Relaxed structures: IrPt5

In IrPt5, every Ir atom was replaced by Zn, Ru, Rh or Pd. Each began in the structure of IrPt5, and the atoms and the lattice relaxed within its symmetry.

IrPt5 (C2/m), relaxed in BEEF-vdW (VASP):
{"group": "C2/m", "cell": {"a": 9.299, "b": 2.814, "c": 7.957, "beta": 115.12}, "sites": [["Ir", "2a", 0, 0, 0], ["Pt", "2c", 0, 0, 0.5], ["Pt", "4i", 0.1631, 0.5, 0.8371], ["Pt", "4i", 0.168, 0.5, 0.3283]]}

IrPt5 (C2/m), relaxed in LDA (SIESTA):
{"group": "C2/m", "cell": {"a": 9.084, "b": 2.746, "c": 7.771, "beta": 115.15}, "sites": [["Ir", "2a", 0, 0, 0], ["Pt", "2c", 0, 0, 0.5], ["Pt", "4i", 0.1639, 0.5, 0.8365], ["Pt", "4i", 0.1678, 0.5, 0.3292]]}

ZnPt5 (C2/m), relaxed in r2SCAN (our DFT code):
{"group": "C2/m", "cell": {"a": 9.229, "b": 2.758, "c": 7.805, "beta": 115.22}, "sites": [["Pt", "2c", 0, 0, 0.5], ["Pt", "4i", 0.1619, 0.5, 0.8371], ["Pt", "4i", 0.1644, 0.5, 0.3232], ["Zn", "2a", 0, 0, 0]]}

ZnPt5 (C2/m), relaxed in PBEsol (our DFT code):
{"group": "C2/m", "cell": {"a": 9.169, "b": 2.744, "c": 7.759, "beta": 115.09}, "sites": [["Pt", "2c", 0, 0, 0.5], ["Pt", "4i", 0.1628, 0.5, 0.8369], ["Pt", "4i", 0.1644, 0.5, 0.3246], ["Zn", "2a", 0, 0, 0]]}

ZnPt5 (C2/m), relaxed in BEEF-vdW (VASP):
{"group": "C2/m", "cell": {"a": 9.36, "b": 2.802, "c": 7.909, "beta": 115.14}, "sites": [["Pt", "2c", 0, 0, 0.5], ["Pt", "4i", 0.1618, 0.5, 0.8371], ["Pt", "4i", 0.1647, 0.5, 0.3239], ["Zn", "2a", 0, 0, 0]]}

ZnPt5 (C2/m), relaxed in HSE06 (our DFT code):
{"group": "C2/m", "cell": {"a": 9.238, "b": 2.752, "c": 7.829, "beta": 116.06}, "sites": [["Pt", "2c", 0, 0, 0.5], ["Pt", "4i", 0.161, 0.5, 0.8364], ["Pt", "4i", 0.1662, 0.5, 0.3232], ["Zn", "2a", 0, 0, 0]]}

ZnPt5 (C2/m), relaxed in LDA (SIESTA):
{"group": "C2/m", "cell": {"a": 9.104, "b": 2.726, "c": 7.7, "beta": 115.03}, "sites": [["Pt", "2c", 0, 0, 0.5], ["Pt", "4i", 0.1617, 0.5, 0.8376], ["Pt", "4i", 0.165, 0.5, 0.3239], ["Zn", "2a", 0, 0, 0]]}

RuPt5 (C2/m), relaxed in PBEsol (our DFT code):
{"group": "C2/m", "cell": {"a": 9.112, "b": 2.744, "c": 7.819, "beta": 115.22}, "sites": [["Pt", "2c", 0, 0, 0.5], ["Pt", "4i", 0.1644, 0.5, 0.8384], ["Pt", "4i", 0.166, 0.5, 0.3262], ["Ru", "2a", 0, 0, 0]]}

RuPt5 (C2/m), relaxed in BEEF-vdW (VASP):
{"group": "C2/m", "cell": {"a": 9.278, "b": 2.794, "c": 7.965, "beta": 115.2}, "sites": [["Pt", "2c", 0, 0, 0.5], ["Pt", "4i", 0.1639, 0.5, 0.8388], ["Pt", "4i", 0.166, 0.5, 0.3254], ["Ru", "2a", 0, 0, 0]]}

RuPt5 (C2/m), relaxed in HSE06 (our DFT code):
{"group": "C2/m", "cell": {"a": 9.132, "b": 2.739, "c": 7.862, "beta": 115.37}, "sites": [["Pt", "2c", 0, 0, 0.5], ["Pt", "4i", 0.1613, 0.5, 0.8391], ["Pt", "4i", 0.1674, 0.5, 0.3247], ["Ru", "2a", 0, 0, 0]]}

RuPt5 (C2/m), relaxed in LDA (SIESTA):
{"group": "C2/m", "cell": {"a": 9.067, "b": 2.729, "c": 7.773, "beta": 115.24}, "sites": [["Pt", "2c", 0, 0, 0.5], ["Pt", "4i", 0.1644, 0.5, 0.8382], ["Pt", "4i", 0.1661, 0.5, 0.3266], ["Ru", "2a", 0, 0, 0]]}

RhPt5 (C2/m), relaxed in r2SCAN (our DFT code):
{"group": "C2/m", "cell": {"a": 9.172, "b": 2.77, "c": 7.846, "beta": 115.18}, "sites": [["Pt", "2c", 0, 0, 0.5], ["Pt", "4i", 0.1643, 0.5, 0.8368], ["Pt", "4i", 0.1675, 0.5, 0.3291], ["Rh", "2a", 0, 0, 0]]}

RhPt5 (C2/m), relaxed in PBEsol (our DFT code):
{"group": "C2/m", "cell": {"a": 9.121, "b": 2.755, "c": 7.803, "beta": 115.22}, "sites": [["Pt", "2c", 0, 0, 0.5], ["Pt", "4i", 0.1651, 0.5, 0.8365], ["Pt", "4i", 0.1668, 0.5, 0.3294], ["Rh", "2a", 0, 0, 0]]}

RhPt5 (C2/m), relaxed in BEEF-vdW (VASP):
{"group": "C2/m", "cell": {"a": 9.299, "b": 2.809, "c": 7.95, "beta": 115.19}, "sites": [["Pt", "2c", 0, 0, 0.5], ["Pt", "4i", 0.1647, 0.5, 0.8367], ["Pt", "4i", 0.1671, 0.5, 0.3292], ["Rh", "2a", 0, 0, 0]]}

RhPt5 (C2/m), relaxed in HSE06 (our DFT code):
{"group": "C2/m", "cell": {"a": 9.17, "b": 2.758, "c": 7.809, "beta": 115.24}, "sites": [["Pt", "2c", 0, 0, 0.5], ["Pt", "4i", 0.159, 0.5, 0.8383], ["Pt", "4i", 0.1726, 0.5, 0.3287], ["Rh", "2a", 0, 0, 0]]}

RhPt5 (C2/m), relaxed in LDA (SIESTA):
{"group": "C2/m", "cell": {"a": 9.07, "b": 2.74, "c": 7.753, "beta": 115.21}, "sites": [["Pt", "2c", 0, 0, 0.5], ["Pt", "4i", 0.1649, 0.5, 0.8365], ["Pt", "4i", 0.1669, 0.5, 0.3294], ["Rh", "2a", 0, 0, 0]]}

PdPt5 (C2/m), relaxed in r2SCAN (our DFT code):
{"group": "C2/m", "cell": {"a": 9.215, "b": 2.777, "c": 7.882, "beta": 115.2}, "sites": [["Pd", "2a", 0, 0, 0], ["Pt", "2c", 0, 0, 0.5], ["Pt", "4i", 0.1652, 0.5, 0.3327], ["Pt", "4i", 0.1681, 0.5, 0.834]]}

PdPt5 (C2/m), relaxed in PBEsol (our DFT code):
{"group": "C2/m", "cell": {"a": 9.16, "b": 2.762, "c": 7.831, "beta": 115.23}, "sites": [["Pd", "2a", 0, 0, 0], ["Pt", "2c", 0, 0, 0.5], ["Pt", "4i", 0.1656, 0.5, 0.3326], ["Pt", "4i", 0.1678, 0.5, 0.8341]]}

PdPt5 (C2/m), relaxed in BEEF-vdW (VASP):
{"group": "C2/m", "cell": {"a": 9.351, "b": 2.817, "c": 7.992, "beta": 115.22}, "sites": [["Pd", "2a", 0, 0, 0], ["Pt", "2c", 0, 0, 0.5], ["Pt", "4i", 0.1655, 0.5, 0.333], ["Pt", "4i", 0.168, 0.5, 0.8338]]}

PdPt5 (C2/m), relaxed in HSE06 (our DFT code):
{"group": "C2/m", "cell": {"a": 9.173, "b": 2.775, "c": 7.822, "beta": 114.87}, "sites": [["Pd", "2a", 0, 0, 0], ["Pt", "2c", 0, 0, 0.5], ["Pt", "4i", 0.1651, 0.5, 0.3328], ["Pt", "4i", 0.1678, 0.5, 0.8336]]}

PdPt5 (C2/m), relaxed in LDA (SIESTA):
{"group": "C2/m", "cell": {"a": 9.1, "b": 2.745, "c": 7.775, "beta": 115.22}, "sites": [["Pd", "2a", 0, 0, 0], ["Pt", "2c", 0, 0, 0.5], ["Pt", "4i", 0.1658, 0.5, 0.3323], ["Pt", "4i", 0.1673, 0.5, 0.8343]]}
